Relaxed structures: CrRh3

The outermost plane of Cr on both faces of a (100) film of CrRh3 was replaced by V, Ga or Pt. The film has 16 atoms in its cell. They relaxed, at the in-plane lattice that an earlier step gave it.

A (100) film of CrRh3, about 8 Å thick, spin-polarized, relaxed in PBEsol:
16
Lattice="3.7408 0 0 0 7.4649 0 0 0 18.6111" pbc="T T F"
Rh 1.87 0 6.581
Rh 0 1.855 6.558
Cr 1.87 3.732 6.606
Rh 0 5.61 6.558
Cr 0 0 8.265
Rh 0 3.732 8.348
Rh 1.87 1.866 8.373
Rh 1.87 5.598 8.373
Rh 0 1.866 10.238
Rh 0 5.599 10.238
Rh 1.87 0 10.263
Cr 1.87 3.732 10.347
Cr 0 0 12.005
Rh 0 3.732 12.031
Rh 1.87 1.878 12.053
Rh 1.87 5.587 12.053

A (100) film of CrRh3, about 8 Å thick, spin-polarized, relaxed in r2SCAN (doubtful):
16
Lattice="3.7408 0 0 0 7.4649 0 0 0 18.6111" pbc="T T F"
Cr 1.87 3.732 6.418
Rh 1.87 0 6.505
Rh 0 1.813 6.489
Rh 0 5.651 6.489
Cr 0 0 8.328
Rh 0 3.732 8.298
Rh 1.87 1.855 8.353
Rh 1.87 5.61 8.353
Rh 1.87 0 10.314
Rh 0 1.877 10.258
Cr 1.87 3.732 10.283
Rh 0 5.588 10.258
Rh 1.87 1.919 12.122
Rh 0 3.732 12.106
Rh 1.87 5.546 12.122
Cr 0 0 12.194

A (100) film of CrRh3, about 8 Å thick, with V for the outermost Cr, spin-polarized, relaxed in PBEsol:
16
Lattice="3.7408 0 0 0 7.4649 0 0 0 18.4951" pbc="T T F"
Rh 1.87 0 6.515
Rh 0 1.917 6.468
Rh 0 5.548 6.468
V 1.87 3.732 6.608
Cr 0 0 8.168
Rh 1.87 1.885 8.309
Rh 0 3.732 8.282
Rh 1.87 5.58 8.309
Rh 1.87 0 10.213
Rh 0 1.847 10.187
Rh 0 5.617 10.187
Cr 1.87 3.732 10.327
V 0 0 11.887
Rh 1.87 1.816 12.027
Rh 0 3.732 11.98
Rh 1.87 5.649 12.027

A (100) film of CrRh3, about 8 Å thick, with V for the outermost Cr, spin-polarized, relaxed in r2SCAN (doubtful):
16
Lattice="3.7408 0 0 0 7.4649 0 0 0 18.4951" pbc="T T F"
Rh 1.87 0 6.415
Rh 0 1.947 6.384
Rh 0 5.518 6.384
V 1.87 3.732 6.535
Cr 0 0 8.164
Rh 1.87 1.86 8.279
Rh 0 3.732 8.265
Rh 1.87 5.604 8.279
Rh 1.87 0 10.23
Rh 0 1.872 10.216
Rh 0 5.593 10.216
Cr 1.87 3.732 10.331
V 0 0 11.96
Rh 1.87 1.786 12.111
Rh 0 3.732 12.08
Rh 1.87 5.679 12.111

A (100) film of CrRh3, about 8 Å thick, with Ga for the outermost Cr, spin-polarized, relaxed in PBEsol:
16
Lattice="3.7408 0 0 0 7.4649 0 0 0 18.4951" pbc="T T F"
Ga 1.87 3.732 6.365
Rh 1.87 0 6.549
Rh 0 1.91 6.48
Rh 0 5.555 6.48
Cr 0 0 8.192
Rh 1.87 1.862 8.324
Rh 1.87 5.603 8.324
Rh 0 3.732 8.38
Rh 1.87 0 10.115
Rh 0 1.87 10.172
Rh 0 5.595 10.172
Cr 1.87 3.732 10.303
Rh 0 3.732 11.946
Rh 1.87 1.822 12.015
Rh 1.87 5.642 12.015
Ga 0 0 12.131

A (100) film of CrRh3, about 8 Å thick, with Ga for the outermost Cr, spin-polarized, relaxed in r2SCAN (doubtful):
16
Lattice="3.7408 0 0 0 7.4649 0 0 0 18.4951" pbc="T T F"
Ga 1.87 3.732 6.313
Rh 0 1.941 6.435
Rh 0 5.524 6.435
Rh 1.87 0 6.48
Cr 0 0 8.19
Rh 1.87 1.876 8.294
Rh 1.87 5.589 8.294
Rh 0 3.732 8.372
Rh 1.87 0 10.123
Rh 0 1.856 10.202
Rh 0 5.609 10.202
Cr 1.87 3.732 10.306
Rh 0 3.732 12.015
Rh 1.87 1.791 12.06
Rh 1.87 5.674 12.06
Ga 0 0 12.182

A (100) film of CrRh3, about 8 Å thick, with Pt for the outermost Cr, relaxed in PBEsol:
16
Lattice="3.7408 0 0 0 7.4649 0 0 0 18.4951" pbc="T T F"
Pt 1.87 3.732 6.408
Rh 1.87 0 6.544
Rh 0 1.831 6.505
Rh 0 5.634 6.505
Cr 0 0 8.194
Rh 1.87 1.841 8.322
Rh 1.87 5.624 8.322
Rh 0 3.732 8.367
Rh 1.87 0 10.128
Rh 0 1.891 10.173
Rh 0 5.573 10.173
Cr 1.87 3.732 10.301
Rh 1.87 1.901 11.99
Rh 0 3.732 11.951
Rh 1.87 5.564 11.99
Pt 0 0 12.087
